Cubic RuPtAgTi from first principles

RuPtAgTi was derived from RuPtAgAl (I-4m2; itself made from Co2NiAl by substitution) by replacing Al by Ti.

We optimised the atoms and lattice with plane-wave PBEsol, keeping the symmetry. For comparison we relaxed it with the machine-learned potential PET-OMAD-S.

Computing times, on virtual CPUs of a shared Intel Xeon (Granite Rapids) server
Method | k-points | One run
PBEsol | 12×12×12 | 36 s on 1 CPU
r2SCAN | 12×12×12 | 27 s on 1 CPU
PET-OMAD-S | n/a | under 1 s on 1 CPU
One run is the wall time to compute the 4-atom cell from scratch, at fixed geometry with those k-points, plus any analysis of its bands, orbitals and charges, which differs between methods.

A machine-learned potential finds that this structure, once disturbed, distorts and gains at least 37 meV per atom. The plasma energy is the unscreened one, from the bands' slopes on the Fermi surface, which was sampled on a fine grid of its own, and not on the k-mesh. It is not the plasmon's energy, which is shifted by transitions between bands. Among metals that have been measured, Drude fits to optical data mostly come within 10% of such values for simple and noble metals. They are up to about 40% lower for transition metals and their compounds, and lower still for strongly correlated ones. Spin-orbit coupling can matter with Pt: in tests on metals with 5d elements, it lowered the plasma energy by 5% typically and 17% at most. The product ρλ of resistivity and mean free path follows from the Fermi surface alone, which was sampled on a fine grid of its own, and not on the k-mesh. It assumes one mean free path λ for all electrons, and gives neither ρ nor λ by itself. The smaller it is, the less resistivity a thin film's or wire's surfaces add. As a guide to real films it is rough: among metals that have been measured, fits to resistivity against thickness match it for some, and are larger for most, at times tenfold. Spin-orbit coupling can matter with Pt: in tests on W and Pt, it raised ρλ by 10 to 25%.

Cubic, F-43m (No. 216), with a = 6.213 Å
Ti 4a (0, 0, 0)
Ru 4c (1/4, 1/4, 1/4)
Ag 4b (0, 0, 1/2)
Pt 4d (1/4, 1/4, 3/4)

At 0 K, PBEsol finds almost no stiffness against one strain, though r2SCAN in a DFT program finds no imaginary vibration at the zone centre.

Property | Method and value
Formation energy (eV/atom) | PBEsol gives −0.200, PET-OMAD-S gives −0.199
Volume per atom (Å³) | PBEsol gives 14.99, PET-OMAD-S gives 14.97
Drude plasma energy (mean over directions), in eV | PBEsol gives 4.07
Resistivity times mean free path, ρλ (mean over directions), in 10⁻¹⁶ Ω m² | PBEsol gives 10.13

It has no band gap in PBEsol, and the states at the Fermi level are mainly Ru d and Ti d.